Relaxed structures: BaRuO3

In BaRuO3, one O atom in 18 (site 1 of 2) was replaced by N, F or Cl. All runs used one cell of 30 atoms, in which the atoms and the lattice relaxed.

BaRuO3 (P63/mmc), relaxed in r2SCAN+D3(BJ)-ATM:
{"group": "P6_3/mmc", "cell": {"a": 5.702, "c": 13.972}, "sites": [["Ba", "2b", 0, 0, 0.25], ["Ba", "4f", "1/3", "2/3", 0.089], ["O", "6h", 0.0202, 0.5101, 0.75], ["O", "12k", 0.165, 0.3301, 0.5807], ["Ru", "2a", 0, 0, 0], ["Ru", "4f", "1/3", "2/3", 0.6602]]}

BaRuO3 (P63/mmc), relaxed in HSE03:
{"group": "P6_3/mmc", "cell": {"a": 5.7, "c": 13.864}, "sites": [["Ba", "2b", 0, 0, 0.25], ["Ba", "4f", "1/3", "2/3", 0.0893], ["O", "6h", 0.0195, 0.5098, 0.75], ["O", "12k", 0.1648, 0.3295, 0.5795], ["Ru", "2a", 0, 0, 0], ["Ru", "4f", "1/3", "2/3", 0.6619]]}

BaRuO3 (P63/mmc), relaxed in HSE06:
{"group": "P6_3/mmc", "cell": {"a": 5.699, "c": 13.843}, "sites": [["Ba", "2b", 0, 0, 0.25], ["Ba", "4f", "1/3", "2/3", 0.0902], ["O", "6h", 0.0182, 0.5091, 0.75], ["O", "12k", 0.1641, 0.3282, 0.579], ["Ru", "2a", 0, 0, 0], ["Ru", "4f", "1/3", "2/3", 0.6623]]}

N substituting for O (site 1 of 2) in BaRuO3 (P63/mmc), 1 in 18, relaxed in r2SCAN:
{"group": "Amm2", "cell": {"a": 14.034, "b": 5.721, "c": 9.916}, "sites": [["Ba", "2a", 0, 0, 0.9966], ["Ba", "2b", 0.5, 0, 0.0016], ["Ba", "4c", 0.1623, 0, 0.3306], ["Ba", "4c", 0.3381, 0, 0.6673], ["N", "2a", 0, 0, 0.5161], ["O", "2b", 0.5, 0, 0.4903], ["O", "4c", 0.1701, 0, 0.8374], ["O", "4c", 0.332, 0, 0.167], ["O", "4d", 0, 0.2383, 0.7405], ["O", "4e", 0.5, 0.2337, 0.2574], ["O", "8f", 0.1719, 0.2483, 0.0835], ["O", "8f", 0.3316, 0.247, 0.9181], ["Ru", "4c", 0.0878, 0, 0.6601], ["Ru", "4c", 0.2512, 0, 0.9997], ["Ru", "4c", 0.4099, 0, 0.3343]]}

N substituting for O (site 1 of 2) in BaRuO3 (P63/mmc), 1 in 18, relaxed in PBEsol:
{"group": "Amm2", "cell": {"a": 13.962, "b": 5.663, "c": 9.833}, "sites": [["Ba", "2a", 0, 0, 0.9956], ["Ba", "2b", 0.5, 0, 0.002], ["Ba", "4c", 0.1615, 0, 0.3307], ["Ba", "4c", 0.3379, 0, 0.6675], ["N", "2a", 0, 0, 0.5136], ["O", "2b", 0.5, 0, 0.4912], ["O", "4c", 0.1687, 0, 0.8385], ["O", "4c", 0.3326, 0, 0.1662], ["O", "4d", 0, 0.2399, 0.7389], ["O", "4e", 0.5, 0.2348, 0.2578], ["O", "8f", 0.1728, 0.2484, 0.085], ["O", "8f", 0.3314, 0.2465, 0.9179], ["Ru", "4c", 0.0886, 0, 0.6594], ["Ru", "4c", 0.251, 0, 0.9997], ["Ru", "4c", 0.4093, 0, 0.3345]]}

N substituting for O (site 1 of 2) in BaRuO3 (P63/mmc), 1 in 18, relaxed in r2SCAN+D3(BJ)-ATM:
{"group": "Amm2", "cell": {"a": 14.007, "b": 5.708, "c": 9.889}, "sites": [["Ba", "2a", 0, 0, 0.9968], ["Ba", "2b", 0.5, 0, 0.0014], ["Ba", "4c", 0.162, 0, 0.3308], ["Ba", "4c", 0.3383, 0, 0.6672], ["N", "2a", 0, 0, 0.5158], ["O", "2b", 0.5, 0, 0.4907], ["O", "4c", 0.17, 0, 0.8373], ["O", "4c", 0.332, 0, 0.1668], ["O", "4d", 0, 0.239, 0.7409], ["O", "4e", 0.5, 0.2345, 0.257], ["O", "8f", 0.1719, 0.2483, 0.0837], ["O", "8f", 0.3316, 0.247, 0.918], ["Ru", "4c", 0.0879, 0, 0.6605], ["Ru", "4c", 0.2511, 0, 0.9997], ["Ru", "4c", 0.41, 0, 0.3341]]}

N substituting for O (site 1 of 2) in BaRuO3 (P63/mmc), 1 in 18, relaxed in HSE06:
{"group": "Amm2", "cell": {"a": 13.94, "b": 5.712, "c": 9.874}, "sites": [["Ba", "2a", 0, 0, 0.998], ["Ba", "2b", 0.5, 0, 0.0054], ["Ba", "4c", 0.1636, 0, 0.3314], ["Ba", "4c", 0.3376, 0, 0.67], ["N", "2b", 0.5, 0, 0.484], ["O", "2a", 0, 0, 0.5122], ["O", "4c", 0.1675, 0, 0.8278], ["O", "4c", 0.329, 0, 0.1673], ["O", "4d", 0, 0.24, 0.7387], ["O", "4e", 0.5, 0.2392, 0.2602], ["O", "8f", 0.169, 0.2434, 0.082], ["O", "8f", 0.3264, 0.244, 0.9173], ["Ru", "4c", 0.0878, 0, 0.6664], ["Ru", "4c", 0.2487, 0, 0.9999], ["Ru", "4c", 0.414, 0, 0.3397]]}

F substituting for O (site 1 of 2) in BaRuO3 (P63/mmc), 1 in 18, relaxed in r2SCAN:
{"group": "Amm2", "cell": {"a": 13.999, "b": 5.715, "c": 9.943}, "sites": [["Ba", "2a", 0, 0, 0.0015], ["Ba", "2b", 0.5, 0, 0.001], ["Ba", "4c", 0.1653, 0, 0.3313], ["Ba", "4c", 0.3402, 0, 0.6676], ["F", "2a", 0, 0, 0.4951], ["O", "2b", 0.5, 0, 0.4898], ["O", "4c", 0.1728, 0, 0.8296], ["O", "4c", 0.3279, 0, 0.1678], ["O", "4d", 0, 0.2276, 0.7531], ["O", "4e", 0.5, 0.2337, 0.2547], ["O", "8f", 0.1648, 0.2478, 0.0765], ["O", "8f", 0.3313, 0.2485, 0.9206], ["Ru", "4c", 0.0916, 0, 0.6716], ["Ru", "4c", 0.2496, 0, 0.0019], ["Ru", "4c", 0.4106, 0, 0.3346]]}

F substituting for O (site 1 of 2) in BaRuO3 (P63/mmc), 1 in 18, relaxed in PBEsol:
{"group": "Amm2", "cell": {"a": 13.931, "b": 5.668, "c": 9.846}, "sites": [["Ba", "2a", 0, 0, 0.0031], ["Ba", "2b", 0.5, 0, 0.0001], ["Ba", "4c", 0.1656, 0, 0.332], ["Ba", "4c", 0.341, 0, 0.6672], ["F", "2a", 0, 0, 0.4945], ["O", "2b", 0.5, 0, 0.4895], ["O", "4c", 0.1775, 0, 0.8268], ["O", "4c", 0.3257, 0, 0.1696], ["O", "4d", 0, 0.2265, 0.756], ["O", "4e", 0.5, 0.2334, 0.2525], ["O", "8f", 0.1626, 0.2473, 0.0734], ["O", "8f", 0.3325, 0.249, 0.9234], ["Ru", "4c", 0.092, 0, 0.6729], ["Ru", "4c", 0.2491, 0, 0.002], ["Ru", "4c", 0.4099, 0, 0.3338]]}

F substituting for O (site 1 of 2) in BaRuO3 (P63/mmc), 1 in 18, relaxed in r2SCAN+D3(BJ)-ATM:
{"group": "Amm2", "cell": {"a": 13.971, "b": 5.701, "c": 9.92}, "sites": [["Ba", "2a", 0, 0, 0.0016], ["Ba", "2b", 0.5, 0, 0.001], ["Ba", "4c", 0.165, 0, 0.3312], ["Ba", "4c", 0.3404, 0, 0.6676], ["F", "2a", 0, 0, 0.4948], ["O", "2b", 0.5, 0, 0.4903], ["O", "4c", 0.1729, 0, 0.8295], ["O", "4c", 0.3279, 0, 0.1678], ["O", "4d", 0, 0.2286, 0.7535], ["O", "4e", 0.5, 0.2345, 0.2545], ["O", "8f", 0.1647, 0.2479, 0.0764], ["O", "8f", 0.3314, 0.2485, 0.9206], ["Ru", "4c", 0.0915, 0, 0.6716], ["Ru", "4c", 0.2496, 0, 0.0018], ["Ru", "4c", 0.4106, 0, 0.3346]]}

Cl substituting for O (site 1 of 2) in BaRuO3 (P63/mmc), 1 in 18, relaxed in r2SCAN:
{"group": "Amm2", "cell": {"a": 14.245, "b": 5.782, "c": 9.944}, "sites": [["Ba", "2a", 0, 0, 0.0016], ["Ba", "2b", 0.5, 0, 0.9909], ["Ba", "4c", 0.1579, 0, 0.3342], ["Ba", "4c", 0.3194, 0, 0.6728], ["Cl", "2b", 0.5, 0, 0.523], ["O", "2a", 0, 0, 0.5112], ["O", "4c", 0.1645, 0, 0.8379], ["O", "4c", 0.3308, 0, 0.1587], ["O", "4d", 0, 0.2343, 0.744], ["O", "4e", 0.5, 0.2193, 0.2542], ["O", "8f", 0.168, 0.2474, 0.0846], ["O", "8f", 0.3261, 0.2456, 0.913], ["Ru", "4c", 0.0875, 0, 0.6669], ["Ru", "4c", 0.2479, 0, 0.9975], ["Ru", "4c", 0.4043, 0, 0.3251]]}

Cl substituting for O (site 1 of 2) in BaRuO3 (P63/mmc), 1 in 18, relaxed in PBEsol:
{"group": "Amm2", "cell": {"a": 14.164, "b": 5.727, "c": 9.84}, "sites": [["Ba", "2a", 0, 0, 0.0012], ["Ba", "2b", 0.5, 0, 0.9882], ["Ba", "4c", 0.159, 0, 0.3339], ["Ba", "4c", 0.3194, 0, 0.672], ["Cl", "2b", 0.5, 0, 0.5233], ["O", "2a", 0, 0, 0.511], ["O", "4c", 0.1661, 0, 0.8366], ["O", "4c", 0.3252, 0, 0.1645], ["O", "4d", 0, 0.2337, 0.7451], ["O", "4e", 0.5, 0.2204, 0.2494], ["O", "8f", 0.1674, 0.248, 0.0824], ["O", "8f", 0.3288, 0.245, 0.9163], ["Ru", "4c", 0.0885, 0, 0.6668], ["Ru", "4c", 0.2482, 0, 0.9978], ["Ru", "4c", 0.4059, 0, 0.3247]]}

Cl substituting for O (site 1 of 2) in BaRuO3 (P63/mmc), 1 in 18, relaxed in r2SCAN+D3(BJ)-ATM:
{"group": "Amm2", "cell": {"a": 14.213, "b": 5.766, "c": 9.922}, "sites": [["Ba", "2a", 0, 0, 0.0014], ["Ba", "2b", 0.5, 0, 0.9906], ["Ba", "4c", 0.1578, 0, 0.3342], ["Ba", "4c", 0.3197, 0, 0.6729], ["Cl", "2b", 0.5, 0, 0.5232], ["O", "2a", 0, 0, 0.5106], ["O", "4c", 0.1646, 0, 0.8378], ["O", "4c", 0.3305, 0, 0.1592], ["O", "4d", 0, 0.2349, 0.7443], ["O", "4e", 0.5, 0.2205, 0.2535], ["O", "8f", 0.168, 0.2474, 0.0845], ["O", "8f", 0.3264, 0.2457, 0.9133], ["Ru", "4c", 0.0875, 0, 0.6669], ["Ru", "4c", 0.2479, 0, 0.9977], ["Ru", "4c", 0.4046, 0, 0.3252]]}

Cl substituting for O (site 1 of 2) in BaRuO3 (P63/mmc), 1 in 18, relaxed in HSE06:
{"group": "Amm2", "cell": {"a": 14.092, "b": 5.787, "c": 9.875}, "sites": [["Ba", "2a", 0, 0, 0.0121], ["Ba", "2b", 0.5, 0, 0.9944], ["Ba", "4c", 0.1806, 0, 0.3287], ["Ba", "4c", 0.3417, 0, 0.6637], ["Cl", "2a", 0, 0, 0.4789], ["O", "2b", 0.5, 0, 0.4874], ["O", "4c", 0.1727, 0, 0.8393], ["O", "4c", 0.3313, 0, 0.161], ["O", "4d", 0, 0.2192, 0.7539], ["O", "4e", 0.5, 0.2297, 0.2485], ["O", "8f", 0.1715, 0.2498, 0.5874], ["O", "8f", 0.3312, 0.2496, 0.4179], ["Ru", "4c", 0.0911, 0, 0.6752], ["Ru", "4c", 0.2519, 0, 0.0029], ["Ru", "4c", 0.4141, 0, 0.3298]]}
